Relaxed structures: TmNi4Au

In TmNi4Au, one Au atom in 4 was replaced by Li, Ag or Cd. All runs used one cell of 24 atoms, in which the atoms and the lattice relaxed.

TmNi4Au (F-43m), spin-polarized, relaxed in PBEsol:
{"group": "F-43m", "cell": {"a": 6.844}, "sites": [["Au", "4c", 0.25, 0.25, 0.25], ["Ni", "16e", 0.1245, 0.1245, 0.6245], ["Tm", "4a", 0, 0, 0]]}

Li substituting for Au in TmNi4Au (F-43m), 1 in 4, spin-polarized, relaxed in PBEsol:
{"group": "P-43m", "cell": {"a": 6.834}, "sites": [["Au", "3d", 0, 0, 0.5], ["Li", "1b", 0.5, 0.5, 0.5], ["Ni", "4e", 0.1261, 0.1261, 0.8739], ["Ni", "12i", 0.1247, 0.3745, 0.6255], ["Tm", "4e", 0.2506, 0.2506, 0.2506]]}

Ag substituting for Au in TmNi4Au (F-43m), 1 in 4, spin-polarized, relaxed in PBEsol:
{"group": "P-43m", "cell": {"a": 6.845}, "sites": [["Ag", "1b", 0.5, 0.5, 0.5], ["Au", "3d", 0, 0, 0.5], ["Ni", "4e", 0.1259, 0.1259, 0.8741], ["Ni", "12i", 0.1253, 0.3747, 0.6253], ["Tm", "4e", 0.2489, 0.2489, 0.2489]]}

Cd substituting for Au in TmNi4Au (F-43m), 1 in 4, spin-polarized, relaxed in PBEsol:
{"group": "P-43m", "cell": {"a": 6.856}, "sites": [["Au", "3d", 0, 0, 0.5], ["Cd", "1b", 0.5, 0.5, 0.5], ["Ni", "4e", 0.126, 0.126, 0.874], ["Ni", "12i", 0.1259, 0.3749, 0.6251], ["Tm", "4e", 0.2461, 0.2461, 0.2461]]}
